Trigonal LuGdTe2 from first principles

This crystal was modelled from LuTbTe2 (R-3m; itself made from TbTe by substitution) by replacing Tb by Gd.

PBEsol: plane-wave DFT (VASP), gave the structure
PET-OMat-S: machine-learned potential, relaxed for itself
LDA (VWN): all-electron DFT (FLEUR), at the PBEsol geometry

Computing times, on virtual CPUs of a shared server
Method | k-points | One run
PBEsol (VASP) | 9×9×9 | not given
LDA (VWN) (FLEUR) | 9×9×9 | 7.9 min on 2 CPUs
PET-OMat-S | n/a | under 1 s on 1 CPU
One run is the wall time to compute the 4-atom cell from scratch, at fixed geometry with those k-points, plus any analysis of its bands, orbitals and charges, which differs between methods.

The density of states is a broadened average over interpolated bands, and can be 20% or more from the value at the Fermi level itself. The orbitals' densities at the program's own Fermi level add up to more than the PBEsol density of states. Two such values in three are over 10% too low, and some by half. PBEsol: The 4f electrons are frozen in the core as in Lu3+, so there are no 4f levels or moments; without U the 4f levels lie too near the Fermi level. LDA (VWN): The open 4f shell is treated as ordinary bands, which puts it at or too near the Fermi level, so gaps aren't realistic. The Fermi velocity is from interpolated bands, which at times puts it 10 to 20% too low. The spins were started parallel, and another order may lie lower.

The crystal is trigonal (R-3m). Its primitive cell in POSCAR format:
LuGdTe2
1.0
2.1346 3.6973 0
-2.1346 3.6973 0
0 -2.4648 7.013
Te Gd Lu
2 1 1
Direct
0.7537 0.7537 0.2611
0.2463 0.2463 0.7389
0 0 0
0.5 0.5 0.5

Property | PBEsol | PET-OMat-S | LDA (VWN)
Formation energy (eV/atom) | −1.318 | −1.275 | n/a
Spin moment per atom (μB) | 1.71 | n/a | 1.70
Volume per atom (Å³) | 27.67 | 29.11 | n/a
Bulk modulus (GPa) | n/a | 58 | n/a
Density of states at E_F (states/eV per atom) | 0.98 | n/a | 1.11
Mean Fermi velocity (10⁵ m/s) | 3.2 | n/a | 2.8

It has no band gap in PBEsol, and the states at the Fermi level are mainly Gd f.

At 0 K, PET-OMat-S finds a vibration that is very soft or unstable.